Relaxed structures: Pt4Ni2CuAgAl8

Biaxial strain was applied to Pt4Ni2CuAgAl8 in the (001) plane. Positive strain is tensile. Indices refer to the conventional cell of the ordered crystal (Imm2). The atoms and the rest of the lattice relaxed, so that the only stress is the imposed one.

Pt4Ni2CuAgAl8 (Imm2), +1% biaxial strain in the (001) plane, relaxed in PBE:
{"group": "Imm2", "cell": {"a": 6.116, "b": 6.202, "c": 11.978}, "sites": [["Ag", "2a", 0, 0, 0.7517], ["Al", "8e", 0.2326, 0.2431, 0.3812], ["Al", "8e", 0.2407, 0.258, 0.6194], ["Cu", "2b", 0, 0.5, 0.7542], ["Ni", "2a", 0, 0, 0.5068], ["Ni", "2b", 0, 0.5, 0.4983], ["Pt", "2a", 0, 0, 0.2462], ["Pt", "2a", 0, 0, 0.994], ["Pt", "2b", 0, 0.5, 0.249], ["Pt", "2b", 0, 0.5, 0.9978]]}

Pt4Ni2CuAgAl8 (Imm2), +2% biaxial strain in the (001) plane, relaxed in PBE:
{"group": "Imm2", "cell": {"a": 6.177, "b": 6.264, "c": 11.82}, "sites": [["Ag", "2a", 0, 0, 0.751], ["Al", "8e", 0.2328, 0.2439, 0.381], ["Al", "8e", 0.2413, 0.2578, 0.6196], ["Cu", "2b", 0, 0.5, 0.7536], ["Ni", "2a", 0, 0, 0.5053], ["Ni", "2b", 0, 0.5, 0.4989], ["Pt", "2a", 0, 0, 0.2477], ["Pt", "2a", 0, 0, 0.9951], ["Pt", "2b", 0, 0.5, 0.2491], ["Pt", "2b", 0, 0.5, 0.997]]}

Pt4Ni2CuAgAl8 (Imm2), +3% biaxial strain in the (001) plane, relaxed in PBE:
{"group": "Imm2", "cell": {"a": 6.238, "b": 6.325, "c": 11.667}, "sites": [["Ag", "2a", 0, 0, 0.7502], ["Al", "8e", 0.233, 0.2447, 0.3807], ["Al", "8e", 0.2425, 0.2573, 0.6199], ["Cu", "2b", 0, 0.5, 0.7524], ["Ni", "2a", 0, 0, 0.5039], ["Ni", "2b", 0, 0.5, 0.5004], ["Pt", "2a", 0, 0, 0.2492], ["Pt", "2a", 0, 0, 0.9961], ["Pt", "2b", 0, 0.5, 0.2494], ["Pt", "2b", 0, 0.5, 0.9958]]}

Pt4Ni2CuAgAl8 (Imm2), +3% biaxial strain in the (001) plane, other dimensions held, relaxed in PBE:
{"group": "Imm2", "cell": {"a": 6.238, "b": 6.325, "c": 12.164}, "sites": [["Ag", "2a", 0, 0, 0.7501], ["Al", "8e", 0.2306, 0.2437, 0.3819], ["Al", "8e", 0.2461, 0.2573, 0.619], ["Cu", "2b", 0, 0.5, 0.7513], ["Ni", "2a", 0, 0, 0.5091], ["Ni", "2b", 0, 0.5, 0.5025], ["Pt", "2a", 0, 0, 0.247], ["Pt", "2a", 0, 0, 0.9919], ["Pt", "2b", 0, 0.5, 0.2505], ["Pt", "2b", 0, 0.5, 0.9941]]}
